Tetragonal Mg5AgZn2 from first principles

The starting structure is a calculated one from the Alexandria database (agm005923359).

The geometry is from r2SCAN (our DFT code, 500 eV cutoff) under symmetry constraints. Values from PBEsol (our DFT code), the machine-learned potential PET-OMat-S and N12 (VASP) follow a separate relaxation.

Computing times, on virtual CPUs of a shared AMD EPYC server
Method | k-points | One run
r2SCAN (our DFT code) | 6×6×6 | 2 min on 1 CPU
r2SCAN (VASP) | 6×6×6 | not given
PBEsol (our DFT code) | 6×6×6 | 1.8 min on 1 CPU
N12 (VASP) | 6×6×6 | not given
r2SCAN+SOC (our DFT code) | 6×6×6 | 61 s on 4 CPUs
HSE06 (our DFT code) | 6×6×6 | 84 s on 16 CPUs
HSE03 (our DFT code) | 6×6×6 | 69 s on 16 CPUs
PET-OMat-S | n/a | under 1 s on 1 CPU
One run is the wall time to compute the 16-atom cell from scratch, at fixed geometry with those k-points, plus any analysis of its bands, orbitals and charges, which differs between methods.

N12 is a nonseparable gradient functional of the Minnesota family, fitted to molecules and solids. The density of states is a broadened average over interpolated bands, and can be 20% or more from the value at the Fermi level itself.

Tetragonal, I4/mcm (No. 140), with a = 7.053 Å, c = 12.469 Å
Mg 4c (0, 0, 0), 16l (0.332, 0.168, 0.1495)
Zn 8h (0.126, 0.374, 0)
Ag 4a (0, 0, 1/4)

Property | Method and value
Formation energy (eV/atom) | r2SCAN gives −0.083, PBEsol gives −0.092, PET-OMat-S gives −0.104, N12 gives −0.017
Bulk modulus (GPa) | PBEsol gives 51, PET-OMat-S gives 45
Density of states within 0.4 eV of E_F (states/eV per atom) | r2SCAN gives 0.28, PBEsol gives 0.31, N12 gives 0.30
Shear modulus (GPa) | PBEsol gives 26, PET-OMat-S gives 21

At 0 K, PBEsol finds no imaginary vibration at the zone centre.